Crystal record: B2Al5P2As5 (R3m)

B2Al5P2As5 was modelled from Ga2Al5P2As5 (R3m; itself made from AlAs by substitution) by replacing Ga by B.

We optimised the atoms and lattice with plane-wave PBE in VASP, keeping the symmetry. We then ran LAK (VASP) on the result. For comparison we relaxed it with the machine-learned potential PET-MAD-S 1.6.

Computing times, on virtual CPUs of a shared server
Method | k-points | One run
PBE (VASP) | 7×7×7 | 6.2 min on 1 CPU
LAK (VASP) | 7×7×7 | 29 min on 2 CPUs
PET-MAD-S 1.6 | n/a | under 1 s on 1 CPU
One run is the wall time to compute the 14-atom cell from scratch, at fixed geometry with those k-points, plus any analysis of its bands, orbitals and charges, which differs between methods.

The formation energy's elemental references include orthorhombic P.

data_B2Al5P2As5
_symmetry_space_group_name_H-M 'R3m'
_symmetry_Int_Tables_number 160
_cell_length_a 3.826
_cell_length_b 3.826
_cell_length_c 66.525
_cell_angle_alpha 90
_cell_angle_beta 90
_cell_angle_gamma 120
loop_
_atom_site_label
_atom_site_fract_x
_atom_site_fract_y
_atom_site_fract_z
Al1 0 0 0.998
Al2 0 0 0.7129
Al3 0 0 0.4277
Al4 0 0 0.1456
Al5 0 0 0.5718
P1 0 0 0.6772
P2 0 0 0.392
B1 0 0 0.8579
B2 0 0 0.2841
As1 0 0 0.1086
As2 0 0 0.8265
As3 0 0 0.5344
As4 0 0 0.2527
As5 0 0 0.9606

B has 4 As at 2.09 to 2.30 Å.

Property | Method and value
Band gap (eV) | PBE gives 0.38, LAK gives 0.90
Formation energy (eV/atom) | PBE gives −0.231, PET-MAD-S 1.6 gives −0.337
Volume per atom (Å³) | PBE gives 20.08, PET-MAD-S 1.6 gives 19.63
Bulk modulus (GPa) | PET-MAD-S 1.6 gives 83
Harmonic-mean electron mass (m_e) | PBE gives 0.112
Harmonic-mean hole mass (m_e) | PBE gives 0.23

In PBE the gap is direct; the valence edge is mainly As p; the conduction edge is mainly B s and As s.

At 0 K, PET-MAD-S 1.6 finds no imaginary vibration in a supercell of 56 atoms.